LiNi2AsP (Cmcm)

This crystal was derived from LiNi2P2 (I4/mmm) by replacing 50% of the P by As in an ordered pattern.

Structure relaxed by PBEsol in our DFT code. Relaxed separately: the hybrid HSE06 (our DFT code), the machine-learned potential PET-OMat-S and SOGGA11 (VASP).

Computing times, on virtual CPUs of a shared Intel Xeon server
Method | k-points | One run
PBEsol (our DFT code) | 10×10×8 | 2.5 min on 1 CPU
SOGGA11 (VASP) | 10×10×8 | not given
r2SCAN (our DFT code) | 10×10×8 | 2.9 min on 1 CPU
HSE06 (our DFT code) | 10×10×8 | 2.5 min on 16 CPUs
PET-OMat-S | n/a | under 1 s on 1 CPU
PBEsol+DMFT (w2dynamics) | 6×8×8 | not given
One run is the wall time to compute the 10-atom cell from scratch, at fixed geometry with those k-points, plus any analysis of its bands, orbitals and charges, which differs between methods. DMFT's k-points and times are for primitive cells, which can have fewer atoms, and one run covers its bands and all the iterations of its loop.

The properties listed below are for a state with no moment on Ni. The formation energy's elemental references include orthorhombic P. HSE06 tends to make a metal's bands too wide and its moments too large, so a GGA is often nearer to measurement. SOGGA11 is a GGA of the Minnesota family, which keeps the gradient expansion to second order and was otherwise fitted to molecules. The density of states is a broadened average over interpolated bands, and can be 20% or more from the value at the Fermi level itself.

Formation energy (eV/atom): PBEsol gives −0.518, HSE06 gives −0.504, PET-OMat-S gives −0.486, SOGGA11 gives −0.581
Volume per atom (Å³): PBEsol gives 13.77, HSE06 gives 13.78, PET-OMat-S gives 14.29, SOGGA11 gives 14.41
Bulk modulus (GPa): PBEsol gives 110, PET-OMat-S gives 98
Density of states within 0.4 eV of E_F (states/eV per atom): PBEsol gives 0.53, HSE06 gives 0.37, SOGGA11 gives 0.60
Shear modulus (GPa): PBEsol gives 31, PET-OMat-S gives 26
Debye temperature from elasticity (K): PBEsol gives 329, PET-OMat-S gives 302

It has no band gap in PBEsol. It has none in HSE06 either. Dynamical mean-field theory (PBEsol+DMFT in w2dynamics; U = 8.5 eV and J = 0.93 eV on Ni d; a static U of 2 eV on As p and 2 eV on P p) describes the paramagnet at 600 K. Such results depend on U and J, and some true Mott insulators stay metals. The paramagnet is a Fermi liquid. It has a mass enhancement of 1.2 and no large unscreened d moment.

At 0 K, PBEsol finds no imaginary vibration at the zone centre. Its PBEsol energy of mixing from LiNi2P2 and LiNi2As2 in the I4/mmm structure is +8 meV/atom.

Orthorhombic, Cmcm (No. 63), with a = 5.433 Å, b = 9.457 Å, c = 5.360 Å
Li 4c (0, 0.249, 3/4)
As 4c (0, 0.364, 1/4)
P 4c (0, 0.120, 1/4)
Ni 8e (0.242, 0, 0)